Relaxed structures: SrPd4Ag

One point defect at a time was put into SrPd4Ag: Sr vacancy; Pd vacancy; Ag vacancy. The perfect cell has 24 atoms. Its lattice was held, and the atoms relaxed.

SrPd4Ag (F-43m), relaxed in OFR2 (VASP):
{"group": "F-43m", "cell": {"a": 7.565}, "sites": [["Ag", "4c", 0.25, 0.25, 0.25], ["Pd", "16e", 0.1245, 0.1245, 0.6245], ["Sr", "4a", 0, 0, 0]]}

A neutral Sr vacancy in SrPd4Ag (F-43m), 24-atom cell, relaxed in r2SCAN (our DFT code):
{"group": "P-43m", "cell": {"a": 7.62}, "sites": [["Ag", "4e", 0.2, 0.2, 0.2], ["Pd", "4e", 0.3755, 0.3755, 0.6245], ["Pd", "12i", 0.1246, 0.1246, 0.6251], ["Sr", "3c", 0, 0.5, 0.5]]}

A neutral Sr vacancy in SrPd4Ag (F-43m), 24-atom cell, relaxed in PBEsol (our DFT code):
{"group": "P-43m", "cell": {"a": 7.543}, "sites": [["Ag", "4e", 0.2156, 0.2156, 0.2156], ["Pd", "4e", 0.3752, 0.3752, 0.6248], ["Pd", "12i", 0.1236, 0.1236, 0.6268], ["Sr", "3c", 0, 0.5, 0.5]]}

A neutral Sr vacancy in SrPd4Ag (F-43m), 24-atom cell, relaxed in OFR2 (VASP):
{"group": "P-43m", "cell": {"a": 7.565}, "sites": [["Ag", "4e", 0.2014, 0.2014, 0.2014], ["Pd", "4e", 0.3755, 0.3755, 0.6245], ["Pd", "12i", 0.1243, 0.1243, 0.6255], ["Sr", "3c", 0, 0.5, 0.5]]}

A neutral Pd vacancy in SrPd4Ag (F-43m), 24-atom cell, relaxed in r2SCAN (our DFT code):
{"group": "R3m", "cell": {"a": 10.776, "c": 13.197}, "sites": [["Ag", "3a", 0, 0, 0.7439], ["Ag", "9b", 0.0125, 0.5063, 0.7553], ["Pd", "9b", 0.0033, 0.5016, 0.3745], ["Pd", "9b", 0.0814, 0.1629, 0.542], ["Pd", "9b", 0.1652, 0.0826, 0.2045], ["Pd", "18c", 0.0007, 0.2526, 0.8746], ["Sr", "3a", 0, 0, 0.9939], ["Sr", "9b", 0.0124, 0.5062, 0.0032]]}

A neutral Pd vacancy in SrPd4Ag (F-43m), 24-atom cell, relaxed in PBEsol (our DFT code):
{"group": "R3m", "cell": {"a": 10.667, "c": 13.064}, "sites": [["Ag", "3a", 0, 0, 0.7451], ["Ag", "9b", 0.0124, 0.5062, 0.7549], ["Pd", "9b", 0.0032, 0.5016, 0.3746], ["Pd", "9b", 0.0815, 0.1629, 0.5423], ["Pd", "9b", 0.1652, 0.0826, 0.2044], ["Pd", "18c", 0.0007, 0.2522, 0.8746], ["Sr", "3a", 0, 0, 0.9944], ["Sr", "9b", 0.0123, 0.5062, 0.003]]}

A neutral Pd vacancy in SrPd4Ag (F-43m), 24-atom cell, relaxed in OFR2 (VASP):
{"group": "R3m", "cell": {"a": 10.699, "c": 13.104}, "sites": [["Ag", "3a", 0, 0, 0.7443], ["Ag", "9b", 0.0126, 0.5063, 0.7556], ["Pd", "9b", 0.0034, 0.5017, 0.3745], ["Pd", "9b", 0.0814, 0.1627, 0.5431], ["Pd", "9b", 0.1651, 0.0825, 0.2034], ["Pd", "18c", 0.0007, 0.2526, 0.8745], ["Sr", "3a", 0, 0, 0.9937], ["Sr", "9b", 0.0132, 0.5066, 0.0033]]}

A neutral Ag vacancy in SrPd4Ag (F-43m), 24-atom cell, relaxed in r2SCAN (our DFT code):
{"group": "P-43m", "cell": {"a": 7.62}, "sites": [["Ag", "3c", 0, 0.5, 0.5], ["Pd", "4e", 0.3765, 0.3765, 0.3765], ["Pd", "12i", 0.1295, 0.1295, 0.3803], ["Sr", "4e", 0.2394, 0.2394, 0.7606]]}

A neutral Ag vacancy in SrPd4Ag (F-43m), 24-atom cell, relaxed in PBEsol (our DFT code):
{"group": "P-43m", "cell": {"a": 7.543}, "sites": [["Ag", "3c", 0, 0.5, 0.5], ["Pd", "4e", 0.3764, 0.3764, 0.3764], ["Pd", "12i", 0.1293, 0.1293, 0.3801], ["Sr", "4e", 0.2405, 0.2405, 0.7595]]}

A neutral Ag vacancy in SrPd4Ag (F-43m), 24-atom cell, relaxed in OFR2 (VASP):
{"group": "P-43m", "cell": {"a": 7.565}, "sites": [["Ag", "3c", 0, 0.5, 0.5], ["Pd", "4e", 0.3765, 0.3765, 0.3765], ["Pd", "12i", 0.1295, 0.1295, 0.3803], ["Sr", "4e", 0.2399, 0.2399, 0.7601]]}
